Ag4Se3 (R-3m)

The starting structure is that of Cu4Se3 (R-3m), with Cu replaced by Ag.

Method
We optimised the atoms and lattice with plane-wave PBEsol, keeping the symmetry. For comparison we relaxed it with the machine-learned potential PET-OMat-S.

Computing times, on virtual CPUs of a shared Intel Xeon (Granite Rapids) server
Method | k-points | One run
PBEsol | 10×10×10 | 2.8 min on 1 CPU
r2SCAN | 10×10×10 | 2.6 min on 1 CPU
PET-OMat-S | n/a | under 1 s on 1 CPU
One run is the wall time to compute the 7-atom cell from scratch, at fixed geometry with those k-points, plus any analysis of its bands, orbitals and charges, which differs between methods.

A machine-learned potential finds that this structure, once disturbed, distorts and gains at least 28 meV per atom. The density of states is a broadened average over interpolated bands, and can be 20% or more from the value at the Fermi level itself.

Properties
Formation energy (eV/atom): PBEsol gives 0.023, PET-OMat-S gives −0.004
Volume per atom (Å³): PBEsol gives 20.05, PET-OMat-S gives 21.44
Bulk modulus (GPa): PET-OMat-S gives 64
Density of states at E_F (states/eV per atom): PBEsol gives 0.62

It has no band gap in PBEsol, and the states at the Fermi level are mainly Se p and Ag d.

Stability
At 0 K, PET-OMat-S finds it unstable, with imaginary vibration at the zone centre (down to 44i cm⁻¹). In PBEsol it is unstable against its elements.

Structure
data_Ag4Se3
_symmetry_space_group_name_H-M 'R-3m'
_symmetry_Int_Tables_number 166
_cell_length_a 4.027
_cell_length_b 4.027
_cell_length_c 29.989
_cell_angle_alpha 90
_cell_angle_beta 90
_cell_angle_gamma 120
loop_
_atom_site_label
_atom_site_fract_x
_atom_site_fract_y
_atom_site_fract_z
Se1 0 0 0.2642
Se2 0 0 0.5
Ag1 0 0 0.119
Ag2 0 0 0.3586